Tetragonal K2MgMn4Sn3 from first principles

The starting structure is that of K2Mg5Sn3 (I4/mmm), with the Mg on one of its sites replaced by Mn.

VASP relaxed the atoms and the lattice in PBE, with PBE PAW potentials (Mg, K_sv, Mn_pv, Sn_d), a 520 eV cutoff, Gaussian smearing of 0.1 eV and 6×6×6 k-points along the computed cell's own vectors. The spins are collinear and spin–orbit coupling is left out, so no moment has an orbital part. An atom's moment is the part within a sphere round it, so the atoms' moments needn't add up to the cell's. In a test, such moments on V to Ni lay typically 0.2 to 0.4 μB from measured ordered moments. In a test, a search of spin orders like the one below ended with antiparallel spins for three in four known antiferromagnets, and with parallel ones for seven in eight ferromagnets.

Computing times, on virtual CPUs of a shared server
Method | k-points | Work | Runs | Total CPU time
PBE (VASP) | 6×6×6 | 1 cell of 10 atoms, relaxed | 9 | 3.1 h
A total includes any relaxation, mostly from another method's geometry, and further runs for band edges, spin states, other properties or references, whose cells and meshes can differ.

The PBE formation energy is against the pure elements, each relaxed by the same method, and has no fitted corrections. In a test on known compounds, such values lay typically 0.05 eV per atom from measured enthalpies, and over 0.18 in one case of ten.

The crystal is tetragonal (I4/mmm). Its 10-atom cell in extended XYZ format, in Å:
10
Lattice="0 -4.56 0 -4.56 0 0 2.28 -2.28 -11.9366" pbc="T T T"
Mg -2.28 -2.28 0
K 0 -4.56 -4.656
K -2.28 -2.28 -7.28
Mn 0 -2.28 -1.71
Mn -2.28 -4.56 -1.71
Mn -2.28 -4.56 -10.226
Mn 0 -2.28 -10.226
Sn 0 0 0
Sn -2.28 -2.28 -3.259
Sn 0 -4.56 -8.678

Spin moments in μB, in the same order of atoms:
PBE: 0.00 0.00 0.00 3.62 −3.62 −3.62 3.62 0.00 0.00 0.00

Property | Method and value
Net spin moment of the 10-atom cell | PBE gives 0.00 μB
Formation energy | PBE gives 0.089 eV/atom
Volume | PBE gives 24.82 Å³ per atom

In PBE the state given has antiparallel spins that cancel, and no gap or one of under 0.1 eV. Its spins started with sizes of 4 μB on Mn. The crystal was first relaxed from a start with parallel spins, and two other patterns of signs were then tried at that geometry. The lower lay 37 meV per atom of Mn below the first state, so it was relaxed in its turn and is the one given. The first had parallel spins, with a net moment of 14.77 μB for this cell. An order that wasn't tried may lie lower. The relaxation kept the symmetry of the atoms and their starting spins. Any distortions of under 0.02 Å were then averaged out.

As the formation energy is positive, the crystal is unstable against its elements in this method.